Relaxed structures from a DFT study of P on O's site in Nb2O5 (C2/c)

They can include metastable forms and reference structures, such as a clean host or a free molecule. Learned potentials proposed many of the starting structures, and made any amorphous part.

A periodic cell (Nb48O119P, charge +7), relaxed in r2SCAN:
168
Lattice="-12.7944 0 -0.0595 -3.5454 7.3394 -10.813 -3.5454 -7.3394 -10.813" pbc="T T T"
O -17.495 -0.335 -20.905
O -10.248 -0.431 -19.567
O -12.745 0.276 -19.156
O -15.653 -0.213 -18.705
O -11.763 -2.084 -18.247
O -18.204 0.397 -18.245
O -8.168 -0.46 -17.625
Nb -12.649 1.234 -17.617
Nb -16.139 1.399 -17.558
O -14.426 2.101 -17.558
Nb -9.93 -1.268 -17.532
Nb -6.437 -1.295 -17.48
O -17.305 2.838 -16.982
O -17.344 -2.04 -16.941
O -10.941 0.34 -16.922
O -13.498 -0.26 -16.483
O -7.131 -2.768 -16.39
O -7.039 2.175 -16.443
O -9.893 2.708 -16.088
O -9.899 -2.183 -15.969
O -16.217 0.408 -15.998
O -12.413 2.088 -15.556
O -12.458 -2.787 -15.539
O -6.037 -0.351 -15.524
Nb -16.965 -1.081 -15.003
O -8.93 -4.494 -14.877
O -15.254 -1.968 -14.896
Nb -13.489 -1.211 -14.936
O -8.827 0.453 -14.894
Nb -10.594 1.21 -14.913
Nb -7.06 1.217 -14.889
O -15.262 2.929 -14.915
Nb -17.027 3.649 -14.909
Nb -13.442 3.603 -14.914
Nb -7.207 -3.797 -14.845
Nb -10.742 -3.689 -14.844
O -5.156 -2.835 -14.268
O -11.646 -0.348 -14.241
O -5.26 2.122 -14.198
O -11.687 4.538 -14.225
O -14.176 0.32 -13.766
O -14.199 -4.563 -13.724
O -7.692 -2.214 -13.672
O -7.806 2.723 -13.724
O -14.199 5.191 -13.748
O -17.057 -0.308 -13.354
O -16.95 4.687 -13.37
O -10.669 -2.723 -13.307
O -10.612 2.169 -13.345
O -6.678 -4.561 -12.86
O -13.17 -2.02 -12.871
O -13.165 2.828 -12.852
O -6.753 0.361 -12.827
O -6.82 5.229 -12.827
O -4.224 -5.351 -12.532
Nb -5.01 -3.37 -12.496
Nb -11.34 -1.045 -12.276
Nb -11.356 -6.125 -12.175
Nb -7.803 -6.117 -12.195
O -9.572 -5.371 -12.171
Nb -14.11 -3.532 -12.226
Nb -7.793 -1.138 -12.173
O -9.551 -0.395 -12.23
Nb -14.208 1.281 -12.212
O -15.983 2.008 -12.224
Nb -11.346 3.652 -12.194
O -9.587 4.457 -12.163
Nb -5.17 5.979 -12.198
Nb -14.058 6.053 -12.179
O -16.006 -2.992 -12.101
Nb -4.966 1.279 -12.14
Nb -7.874 3.592 -12.123
P -16.181 -6.132 -11.602
O -12.412 -4.519 -11.529
O -5.932 -2.126 -11.458
O -12.372 0.4 -11.55
O -5.993 2.82 -11.498
O -12.399 5.264 -11.511
O -14.892 -5.404 -11.225
O -14.886 -0.286 -11.069
O -8.484 -2.704 -11.031
O -8.546 2.112 -11.018
O -15.001 4.67 -11.04
O -8.483 7.088 -10.964
O -11.32 -2.08 -10.68
O -11.41 -7.062 -10.616
O -4.958 0.297 -10.602
O -11.359 2.737 -10.631
O -4.983 5.2 -10.582
O -7.334 -5.162 -10.187
O -13.891 -2.858 -10.175
O -13.888 2.115 -10.16
O -3.947 -6.318 -10.079
O -7.478 -0.381 -10.147
O -7.503 4.513 -10.122
Nb -11.94 -3.578 -9.675
O -10.245 -4.446 -9.541
Nb -14.909 -1.264 -9.528
O -10.318 0.455 -9.48
Nb -12.11 1.212 -9.453
Nb -14.923 3.647 -9.512
O -10.353 5.33 -9.471
Nb -8.581 6.005 -9.476
Nb -5.923 -6.24 -9.445
Nb -8.498 -3.589 -9.445
O -3.889 -1.994 -9.446
Nb -5.646 -1.204 -9.411
Nb -8.539 1.134 -9.439
O -3.899 2.916 -9.438
Nb -5.708 3.59 -9.433
Nb -12.121 6.094 -9.413
Nb -14.633 -6.122 -9.129
O -13.094 -0.376 -8.852
O -13.012 -5.231 -8.833
O -6.677 -2.784 -8.805
O -6.727 2.068 -8.808
O -13.126 4.556 -8.81
O -2.843 -4.562 -8.359
O -9.236 -2.146 -8.321
O -2.837 0.293 -8.327
O -9.245 2.714 -8.322
O -2.837 5.199 -8.274
O -5.608 -5.166 -8.024
O -12.014 -2.796 -7.979
O -5.657 -0.262 -7.869
O -12.107 2.166 -7.904
O -5.698 4.57 -7.888
O -8.125 -4.548 -7.486
O -14.581 -2.083 -7.484
O -8.201 0.357 -7.43
O -14.615 2.821 -7.438
Nb -12.718 -1.336 -6.902
Nb -6.381 -3.598 -6.786
Nb -2.831 -3.601 -6.757
O -4.584 -2.877 -6.773
O -11.004 -0.443 -6.786
Nb -2.923 1.303 -6.819
O -4.657 2.042 -6.784
Nb -9.249 3.699 -6.789
O -11.038 4.427 -6.768
Nb -9.235 -1.172 -6.732
Nb -6.449 1.278 -6.727
Nb -12.813 3.703 -6.73
O -13.771 0.346 -6.181
O -7.408 -2.093 -6.112
O -7.461 2.817 -6.094
O -9.929 -2.723 -5.623
O -3.528 -0.253 -5.629
O -9.966 2.166 -5.596
O -12.783 -2.139 -5.27
O -6.414 0.296 -5.197
O -12.836 2.777 -5.137
O -2.502 -2.79 -4.726
O -8.931 -0.357 -4.73
O -2.529 2.075 -4.686
Nb -13.564 1.002 -4.429
O -5.337 -1.996 -4.104
Nb -7.121 -1.262 -4.058
Nb -3.577 -1.266 -4.118
Nb -9.939 1.202 -4.057
O -11.8 0.547 -3.962
O -1.751 -0.328 -3.381
O -8.173 2.075 -3.383
O -4.276 0.261 -2.916
O -7.111 -0.296 -2.498
O -9.646 0.353 -2.017
O -12.445 -0.22 -1.336
O -2.451 0.333 -0.688

A periodic cell (Nb48O119P, charge +6, atomic moments summing to 0.6 μB), relaxed in r2SCAN:
168
Lattice="-12.7944 0 -0.0595 -3.5454 7.3394 -10.813 -3.5454 -7.3394 -10.813" pbc="T T T"
O -17.499 -0.351 -20.945
O -10.214 -0.34 -19.669
O -12.712 0.282 -19.115
O -15.649 -0.242 -18.755
O -11.653 -2.114 -18.263
O -18.142 0.359 -18.264
O -8.112 -0.59 -18.068
Nb -12.774 1.319 -17.597
O -14.548 2.026 -17.569
Nb -10.086 -1.168 -17.549
Nb -16.299 1.263 -17.519
Nb -6.206 -1.096 -17.279
O -17.358 -2.077 -16.978
O -17.374 2.779 -16.964
O -10.942 0.396 -16.915
O -7.122 -2.719 -16.463
O -13.462 -0.278 -16.468
O -7.106 2.148 -16.401
O -9.87 -2.159 -16.067
O -16.337 0.24 -16.015
O -9.946 2.773 -16.023
O -12.407 -2.787 -15.578
O -12.464 2.092 -15.559
O -6.115 -0.353 -15.519
O -8.854 -4.436 -14.869
Nb -10.653 -3.735 -14.873
Nb -7.089 -3.705 -14.9
O -15.209 -2.051 -14.879
Nb -16.944 -1.347 -14.869
Nb -13.42 -1.242 -14.93
O -8.881 0.462 -14.927
Nb -10.647 1.271 -14.869
O -15.294 2.919 -14.907
Nb -13.505 3.645 -14.904
Nb -17.071 3.652 -14.873
Nb -7.159 1.305 -14.789
O -5.262 -2.822 -14.209
O -11.673 -0.331 -14.238
O -5.277 2.074 -14.195
O -11.713 4.535 -14.219
O -14.217 0.286 -13.798
O -14.196 -4.589 -13.746
O -7.77 -2.158 -13.738
O -7.844 2.772 -13.689
O -14.223 5.194 -13.729
O -17.047 -5.166 -13.402
O -10.636 -2.692 -13.369
O -16.997 -0.339 -13.338
O -10.632 2.188 -13.306
O -17.074 4.6 -13.298
O -13.154 -2.061 -12.863
O -13.183 2.81 -12.858
O -6.769 -4.544 -12.829
O -6.765 0.369 -12.829
O -6.79 5.27 -12.791
Nb -7.842 -6.072 -12.255
Nb -11.316 -1.114 -12.273
Nb -14.21 1.234 -12.251
Nb -4.987 6.253 -12.268
Nb -11.383 -6.056 -12.171
O -9.605 -5.328 -12.206
Nb -14.169 -3.581 -12.221
O -15.994 -2.915 -12.213
Nb -7.767 -1.205 -12.191
O -9.545 -0.418 -12.211
Nb -4.927 1.185 -12.221
O -15.983 1.991 -12.223
Nb -11.447 3.714 -12.165
O -9.639 4.487 -12.173
Nb -14.203 6.168 -12.194
Nb -4.955 -3.658 -12.136
Nb -7.894 3.8 -12.136
O -12.387 0.384 -11.56
O -12.389 -4.493 -11.535
O -5.988 -2.127 -11.495
O -5.918 2.878 -11.54
O -12.427 5.287 -11.506
O -14.893 -5.171 -11.05
O -14.915 -0.288 -11.076
O -14.914 4.595 -11.061
O -8.541 -2.69 -11.02
O -8.449 2.207 -10.971
O -8.521 7.09 -11.022
O -11.308 -2.076 -10.666
O -11.411 -7.033 -10.619
O -4.841 -4.745 -10.62
O -4.991 0.318 -10.613
O -11.397 2.746 -10.629
O -4.773 5.432 -10.341
O -13.885 -2.797 -10.165
O -13.908 2.064 -10.184
O -7.429 4.56 -10.158
O -7.574 -5.188 -10.116
O -7.486 -0.354 -10.119
Nb -5.745 3.381 -9.674
Nb -12.002 -3.52 -9.569
Nb -14.603 -5.978 -9.461
Nb -5.974 -5.944 -9.506
O -10.297 -4.423 -9.478
O -3.915 -1.998 -9.474
Nb -14.941 -1.254 -9.526
O -10.315 0.429 -9.525
Nb -12.1 1.126 -9.537
Nb -8.553 1.143 -9.476
Nb -14.852 3.591 -9.546
O -10.301 5.375 -9.466
Nb -12.082 6.112 -9.482
Nb -8.521 6.107 -9.495
Nb -8.608 -3.514 -9.397
Nb -5.687 -1.24 -9.44
O -3.922 2.952 -9.445
O -13.118 -0.368 -8.851
O -13.018 -5.198 -8.842
O -6.709 -2.796 -8.801
O -6.682 2.066 -8.764
O -13.187 4.576 -8.827
P -4.475 5.879 -8.799
O -3.026 5.368 -8.465
O -2.964 -4.764 -8.294
O -9.277 -2.064 -8.301
O -2.834 0.282 -8.301
O -9.209 2.719 -8.32
O -5.489 4.803 -8.18
O -12.094 2.15 -7.987
O -5.709 -5.171 -7.9
O -12.058 -2.695 -7.95
O -5.685 -0.291 -7.887
O -14.608 -2.143 -7.489
O -14.643 2.862 -7.485
O -8.211 -4.484 -7.425
O -8.215 0.395 -7.422
Nb -12.748 3.639 -6.872
Nb -2.844 -3.675 -6.782
O -4.598 -2.914 -6.759
Nb -12.839 -1.198 -6.78
O -11.049 -0.428 -6.766
Nb -2.841 1.277 -6.769
O -4.622 1.993 -6.75
Nb -9.234 3.646 -6.756
O -11.001 4.44 -6.817
Nb -6.417 -3.561 -6.741
Nb -9.27 -1.094 -6.692
Nb -6.39 1.23 -6.698
O -13.837 0.366 -6.152
O -7.434 -2.049 -6.1
O -7.4 2.813 -6.102
O -9.958 -2.704 -5.622
O -3.544 -0.286 -5.601
O -9.941 2.17 -5.617
O -12.78 2.742 -5.283
O -12.827 -2.157 -5.232
O -6.392 0.285 -5.155
O -2.529 -2.833 -4.721
O -8.926 -0.345 -4.719
O -2.517 2.095 -4.727
O -5.341 -2.01 -4.063
Nb -3.571 -1.294 -4.093
O -11.736 0.461 -4.087
Nb -13.508 1.223 -4.136
Nb -7.128 -1.267 -4.018
Nb -9.967 1.197 -4.041
O -8.131 2.093 -3.402
O -1.728 -0.362 -3.338
O -4.28 0.276 -2.95
O -7.13 -0.287 -2.485
O -9.65 0.383 -2.036
O -12.48 -0.424 -1.328
O -2.465 0.362 -0.696

A periodic cell (Nb20O49P, charge +5), relaxed in r2SCAN:
70
Lattice="6.3972 -7.3394 0.0298 -7.8231 -2.4465 5.3619 -4.9713 -7.3394 -5.4214" pbc="T T T"
Nb -0.932 -13.151 -4.129
Nb -3.662 -10.862 -3.982
Nb -3.27 -6.005 -4.014
P -6.396 -8.449 -3.82
O -1.531 -15.095 -3.582
O -1.741 -10.174 -3.387
O 2.001 -12.097 -2.886
O -6.865 -9.715 -2.875
O -4.288 -9.361 -2.925
O -0.689 -7.642 -2.492
O -0.75 -12.556 -2.44
O -3.256 -11.819 -2.006
O 3.162 -9.467 -2.034
O -3.211 -6.94 -1.995
Nb -4.237 -13.397 -1.386
O -6.027 -12.691 -1.417
Nb 2.078 -10.979 -1.404
O 0.34 -10.224 -1.402
O -6.051 -7.779 -1.396
Nb -1.333 -6.157 -1.365
Nb 2.128 -6.094 -1.414
O 0.374 -5.318 -1.375
Nb -1.464 -10.909 -1.348
Nb -7.894 -8.514 -1.258
Nb -4.264 -8.407 -1.243
O -2.413 -14.294 -0.653
O -8.846 -11.897 -0.698
O -2.44 -9.38 -0.699
O 3.982 -6.928 -0.685
O -2.391 -4.496 -0.731
O -4.972 -10.059 -0.253
O -4.93 -14.975 -0.224
O 1.456 -7.598 -0.196
O -4.91 -5.144 -0.157
O 1.401 -2.672 -0.166
O -7.616 -14.449 0.213
O -1.375 -11.858 0.247
O -7.772 -9.528 0.209
O -1.363 -6.987 0.259
O -1.45 -1.967 0.265
O -3.933 -2.818 0.625
O -3.923 -12.595 0.66
O -10.338 -10.137 0.657
O -3.93 -7.669 0.696
O 2.38 -5.178 0.72
Nb -2.24 -3.914 1.131
O -6.778 -11.847 1.27
Nb -8.543 -11.103 1.319
Nb -5.028 -11.074 1.257
O -0.358 -9.339 1.332
Nb 1.395 -8.632 1.307
Nb -2.111 -8.515 1.335
O -6.762 -6.9 1.302
Nb -8.463 -5.972 1.303
Nb -5.032 -6.136 1.378
O -0.415 -4.384 1.351
O -9.496 -7.664 1.946
O -3.158 -10.131 1.959
O -3.147 -5.232 2.096
O -5.685 -9.535 2.433
O 0.905 -7.085 2.522
O -5.691 -4.604 2.525
O -2.108 -7.613 2.906
O -8.513 -5.182 2.946
O -4.53 -2.117 3.344
O -4.62 -6.985 3.391
Nb -2.891 -10.822 3.789
O -1.106 -10.225 4.084
Nb -2.823 -6.069 4.067
Nb -5.69 -3.607 4.054

A periodic cell (Nb20O49P, charge +5), relaxed in r2SCAN:
70
Lattice="6.3972 -7.3394 0.0298 -7.8231 -2.4465 5.3619 -4.9713 -7.3394 -5.4214" pbc="T T T"
P -5.338 -8.279 -4.494
Nb -3.551 -11.088 -4.088
Nb -0.832 -13.453 -4.047
O -1.748 -15.06 -3.394
O -1.835 -10.068 -3.377
O -4.483 -9.07 -3.449
O 2 -12.099 -2.865
O -0.753 -12.501 -2.516
O -7.147 -10.064 -2.522
O -0.688 -7.56 -2.475
O -3.273 -11.775 -2.05
O 3.137 -9.492 -1.971
O -3.207 -6.946 -2.025
O -6.027 -7.757 -1.496
Nb -4.226 -13.391 -1.411
O -6.038 -12.71 -1.367
Nb -1.45 -10.852 -1.431
O 0.357 -10.216 -1.388
Nb -7.855 -8.52 -1.361
Nb 2.157 -6.157 -1.39
Nb 2.051 -11.126 -1.29
Nb -1.343 -6.014 -1.294
O 0.417 -5.329 -1.302
Nb -4.261 -8.319 -1.207
O -2.431 -14.262 -0.687
O -8.861 -11.875 -0.715
O -2.465 -9.357 -0.72
O 3.97 -7.006 -0.702
O -2.425 -4.487 -0.708
O -4.997 -10.082 -0.439
O -4.937 -14.939 -0.221
O 1.439 -7.66 -0.207
O 1.523 -2.876 -0.247
O -4.986 -5.195 -0.144
O -7.698 -14.529 0.192
O -1.38 -11.842 0.166
O -7.804 -9.467 0.188
O -1.4 -6.998 0.256
O -1.398 -1.982 0.337
O -4.008 -7.684 0.622
O -3.937 -12.537 0.681
O -10.295 -10.09 0.683
O 2.459 -5.321 0.723
O -3.935 -2.829 0.666
Nb -5.054 -11.011 1.128
O -6.778 -11.798 1.241
Nb -8.432 -5.947 1.214
Nb -2.054 -8.536 1.32
Nb -11.052 -8.384 1.345
O -6.757 -6.89 1.323
Nb -8.531 -10.993 1.358
O -0.356 -9.354 1.443
Nb 1.449 -8.608 1.353
O -0.383 -4.347 1.354
Nb -2.232 -3.759 1.404
Nb -5.025 -6.115 1.489
O -3.156 -10.136 1.966
O -9.475 -7.589 1.981
O -3.174 -5.293 2.07
O -5.657 -9.542 2.402
O 0.738 -7.037 2.49
O -5.733 -4.547 2.514
O -2.146 -7.639 2.9
O -8.412 -5.098 2.873
O -4.65 -7.009 3.386
O -4.681 -2.076 3.423
Nb -3.103 -11.002 3.726
Nb -2.807 -6.132 4.104
Nb -5.6 -3.657 4.123
O -7.538 -3.103 4.768

A periodic cell (Nb20O49P, charge +7), relaxed in r2SCAN:
70
Lattice="6.3972 -7.3394 0.0298 -7.8231 -2.4465 5.3619 -4.9713 -7.3394 -5.4214" pbc="T T T"
Nb -0.866 -13.399 -4.134
Nb -3.56 -11.084 -4.08
O -5.487 -7.35 -4.076
Nb -3.511 -6.101 -4.054
O -1.82 -14.953 -3.388
O -1.82 -10.166 -3.383
P -5.636 -8.593 -3.158
O -4.311 -9.316 -2.988
O 1.983 -12.081 -2.886
O -0.718 -12.608 -2.483
O -0.687 -7.66 -2.533
O 3.136 -9.445 -2.117
O -3.282 -11.845 -2.048
O -3.261 -7.017 -2.003
O -5.979 -8.032 -1.731
Nb -1.34 -6.167 -1.492
Nb 2.12 -6.127 -1.454
Nb -4.342 -13.408 -1.421
O -6.099 -12.664 -1.401
Nb -1.428 -11.107 -1.39
Nb 2.062 -10.965 -1.412
O 0.314 -10.261 -1.4
O 0.362 -5.333 -1.448
Nb -8.03 -8.487 -1.338
Nb -3.945 -8.478 -0.926
O -2.377 -4.5 -0.792
O -2.508 -14.317 -0.655
O -8.932 -11.926 -0.711
O -2.326 -9.395 -0.668
O 3.913 -7.067 -0.677
O -4.993 -10.09 -0.346
O 1.374 -7.619 -0.262
O -5.004 -14.991 -0.222
O 1.367 -2.723 -0.165
O -4.899 -5.129 -0.147
O -7.811 -9.545 0.104
O -7.72 -14.494 0.202
O -1.448 -11.941 0.229
O -1.419 -6.945 0.22
O -3.808 -2.76 0.53
O -10.372 -10.15 0.615
O 2.41 -5.274 0.642
O -3.979 -12.601 0.658
O -3.955 -7.668 0.768
Nb -2.269 -4.01 1.06
O -6.857 -11.882 1.198
Nb -5.145 -11.113 1.184
O -6.827 -6.907 1.195
Nb -8.634 -11.111 1.262
Nb 1.529 -8.569 1.274
Nb -8.601 -6.082 1.341
O -0.416 -4.355 1.324
O -0.239 -9.376 1.44
Nb -1.863 -8.442 1.384
Nb -5.138 -6.083 1.403
O -3.081 -10.074 1.86
O -9.629 -7.734 1.938
O -1.784 -2.233 1.984
O -3.176 -5.248 2.085
O -5.647 -9.557 2.371
O 0.68 -7.088 2.497
O -5.772 -4.61 2.508
O -2.091 -7.633 2.977
O -8.588 -5.233 2.962
O -4.531 -2.182 3.333
O -4.662 -7.002 3.357
Nb -2.968 -10.78 3.574
O -1.19 -10.332 4.121
Nb -2.888 -6.099 4.096
Nb -5.769 -3.628 4.07

A periodic cell (Nb48O119P, charge +7), relaxed in r2SCAN:
168
Lattice="-12.7944 0 -0.0595 -3.5454 7.3394 -10.813 -3.5454 -7.3394 -10.813" pbc="T T T"
O -17.466 -0.357 -20.958
O -7.555 0.043 -20.255
O -10.331 -0.237 -19.616
P -7.694 -1.194 -19.358
O -12.798 0.257 -19.102
O -15.663 -0.253 -18.756
O -11.578 -2.171 -18.327
O -18.18 0.353 -18.214
O -8.073 -0.663 -17.93
Nb -10.125 -1.114 -17.585
Nb -12.83 1.329 -17.609
O -14.596 2.028 -17.593
Nb -16.356 1.257 -17.532
Nb -6.023 -1.144 -17.093
O -17.226 -2.1 -16.905
O -10.968 0.377 -16.888
O -17.385 2.791 -16.942
O -7.081 -2.72 -16.472
O -13.47 -0.274 -16.47
O -7.093 2.138 -16.39
O -9.856 -2.19 -16.164
O -16.36 0.218 -16.017
O -9.954 2.747 -16.044
O -12.369 -2.784 -15.617
O -12.474 2.085 -15.562
O -6.082 -0.361 -15.395
O -8.835 -4.443 -14.911
Nb -10.641 -3.742 -14.906
Nb -7.086 -3.709 -14.894
Nb -13.344 -1.225 -14.931
O -8.878 0.465 -14.913
Nb -10.641 1.278 -14.852
O -15.311 2.915 -14.9
Nb -13.516 3.635 -14.914
Nb -17.08 3.651 -14.87
O -15.114 -2.092 -14.841
Nb -16.818 -1.371 -14.801
Nb -7.162 1.323 -14.766
O -5.207 -2.819 -14.222
O -11.651 -0.335 -14.228
O -5.269 2.074 -14.178
O -11.725 4.518 -14.222
O -7.743 -2.153 -13.758
O -14.212 0.277 -13.803
O -14.193 -4.622 -13.75
O -7.839 2.793 -13.687
O -14.232 5.162 -13.711
O -17.051 -5.207 -13.415
O -10.606 -2.698 -13.402
O -16.928 -0.351 -13.274
O -10.613 2.194 -13.293
O -17.101 4.6 -13.285
O -6.763 -4.547 -12.872
O -13.125 -2.089 -12.865
O -13.173 2.794 -12.852
O -6.788 5.296 -12.868
O -6.755 0.383 -12.805
Nb -7.842 -6.07 -12.266
O -9.603 -5.34 -12.25
Nb -14.206 1.217 -12.253
Nb -11.387 -6.074 -12.2
Nb -14.158 -3.6 -12.23
Nb -4.948 -3.65 -12.171
O -15.979 -2.925 -12.242
Nb -11.308 -1.197 -12.224
Nb -7.767 -1.2 -12.201
O -9.54 -0.445 -12.201
Nb -4.903 1.157 -12.217
O -15.965 1.994 -12.2
Nb -11.457 3.702 -12.158
O -9.637 4.497 -12.187
Nb -14.222 6.152 -12.188
Nb -7.9 3.836 -12.141
O -12.37 0.358 -11.557
O -12.405 -4.535 -11.546
O -5.976 -2.127 -11.508
O -5.862 2.909 -11.547
O -12.443 5.267 -11.506
O -14.916 -5.196 -11.052
O -14.89 -0.309 -11.08
O -8.55 7.094 -11.052
O -8.528 -2.715 -11.046
O -8.395 2.229 -10.977
O -14.951 4.622 -10.999
O -4.839 -4.717 -10.657
O -11.332 -2.163 -10.659
O -11.38 -7.032 -10.631
O -4.993 0.335 -10.589
O -11.381 2.73 -10.627
O -7.519 -5.211 -10.185
O -13.89 -2.827 -10.176
O -13.889 2.06 -10.183
O -7.378 4.604 -10.209
O -7.478 -0.364 -10.137
Nb -5.751 3.367 -9.716
O -10.29 0.398 -9.559
Nb -12.076 1.064 -9.588
Nb -14.783 -6.072 -9.489
Nb -5.874 -5.982 -9.533
O -10.306 -4.456 -9.491
Nb -12.063 -3.65 -9.52
Nb -8.584 -3.603 -9.459
O -3.913 -2.005 -9.486
Nb -14.931 -1.282 -9.532
Nb -5.687 -1.268 -9.455
Nb -8.534 1.134 -9.497
Nb -14.836 3.561 -9.523
O -10.287 5.373 -9.488
Nb -12.058 6.142 -9.5
Nb -8.52 6.144 -9.509
O -3.922 2.996 -9.43
O -13.098 -0.391 -8.871
O -5.266 5.175 -8.883
O -13.137 -5.259 -8.844
O -6.715 -2.813 -8.817
O -6.668 2.087 -8.761
O -13.133 4.553 -8.829
O -2.962 -4.71 -8.29
O -9.266 -2.127 -8.338
O -2.81 0.302 -8.342
O -9.2 2.703 -8.348
O -2.846 5.395 -8.335
O -12.082 -2.736 -7.954
O -12.036 2.105 -8
O -5.681 -5.167 -7.935
O -5.68 -0.312 -7.9
O -8.207 -4.529 -7.454
O -14.612 -2.124 -7.492
O -8.204 0.379 -7.462
O -14.605 2.872 -7.493
Nb -12.644 3.621 -7.007
O -10.944 4.461 -6.864
Nb -2.847 -3.663 -6.776
Nb -6.42 -3.585 -6.765
Nb -12.833 -1.205 -6.783
Nb -9.26 -1.145 -6.768
O -11.04 -0.459 -6.809
Nb -2.835 1.274 -6.8
O -4.62 2.006 -6.792
Nb -9.191 3.608 -6.771
O -4.61 -2.914 -6.749
Nb -6.367 1.193 -6.712
O -13.813 0.396 -6.197
O -7.446 -2.072 -6.13
O -7.388 2.786 -6.121
O -3.571 -0.277 -5.673
O -9.965 -2.71 -5.627
O -9.939 2.165 -5.638
O -12.691 2.829 -5.304
O -12.835 -2.152 -5.231
O -6.369 0.27 -5.161
O -8.922 -0.356 -4.75
O -2.498 2.118 -4.77
O -2.551 -2.813 -4.711
Nb -13.421 1.39 -4.265
Nb -3.671 -1.306 -4.175
O -5.399 -2.048 -4.122
O -11.727 0.447 -4.135
Nb -9.965 1.177 -4.062
Nb -7.189 -1.275 -4.042
O -1.707 -0.309 -3.545
O -8.123 2.092 -3.428
O -4.246 0.255 -2.967
O -7.136 -0.306 -2.502
O -9.656 0.361 -2.051
Nb -1.493 -0.942 -1.811
O -12.531 -0.523 -1.329
O -2.474 0.3 -0.714

A periodic cell (Nb20O49P, charge +7), relaxed in r2SCAN:
70
Lattice="6.3972 -7.3394 0.0298 -7.8231 -2.4465 5.3619 -4.9713 -7.3394 -5.4214" pbc="T T T"
Nb -0.741 -13.217 -4.101
Nb -3.545 -10.964 -4.064
O -5.324 -7.06 -4.001
O -1.182 -15.109 -3.481
O -1.784 -10.072 -3.352
P -5.976 -8.527 -3.446
O -4.484 -9.219 -3.053
O 2.149 -12.162 -2.763
O -6.833 -9.858 -2.765
O -0.883 -7.547 -2.462
O -0.732 -12.486 -2.43
O -3.27 -11.716 -2.021
O 3.2 -9.458 -1.938
O -5.958 -7.938 -1.741
O -5.98 -12.682 -1.459
Nb -4.174 -13.33 -1.425
Nb 2.296 -6.151 -1.385
Nb 2.125 -11.071 -1.264
Nb -1.357 -10.978 -1.308
O 0.405 -10.233 -1.302
Nb -7.907 -8.507 -1.274
Nb -1.154 -5.949 -1.339
O 0.537 -5.256 -1.261
Nb -4.334 -8.929 -0.957
O -2.458 -9.374 -0.768
O -8.781 -11.862 -0.678
O 4.047 -6.929 -0.699
O -2.321 -4.43 -0.696
O -2.413 -14.28 -0.644
O -4.962 -14.96 -0.348
O -5.106 -10.349 -0.207
O 1.531 -7.602 -0.194
O 1.476 -2.669 -0.194
O -4.87 -5.202 -0.123
O -1.51 -6.994 0.143
O -7.535 -14.402 0.219
O -7.73 -9.488 0.213
O -1.46 -11.895 0.269
O -1.174 -1.858 0.473
O -10.307 -10.075 0.641
O -4.054 -7.783 0.592
O -3.962 -12.651 0.697
O 2.514 -5.186 0.722
O -3.838 -2.803 0.661
Nb -11.326 -8.496 1.159
Nb -2.174 -3.881 1.246
O -0.296 -9.284 1.309
Nb 1.462 -8.618 1.32
Nb -2.075 -8.543 1.349
O -6.782 -6.902 1.269
O -0.319 -4.397 1.325
O -6.781 -11.822 1.444
Nb -8.567 -11.024 1.369
Nb -5.055 -6.183 1.438
Nb -8.559 -6.099 1.355
Nb -5.005 -11.244 1.596
O -3.108 -10.126 2.05
O -9.607 -7.72 2.026
O -3.121 -5.244 2.079
O -5.668 -9.491 2.405
O 1.059 -7.033 2.495
O -5.669 -4.596 2.484
O -2.078 -7.576 2.863
O -8.518 -5.193 2.959
O -4.477 -2.092 3.332
O -4.568 -6.971 3.358
Nb -2.713 -10.886 3.981
O -0.982 -10.175 4.037
Nb -5.598 -3.643 4.04
Nb -2.765 -6.046 4.072
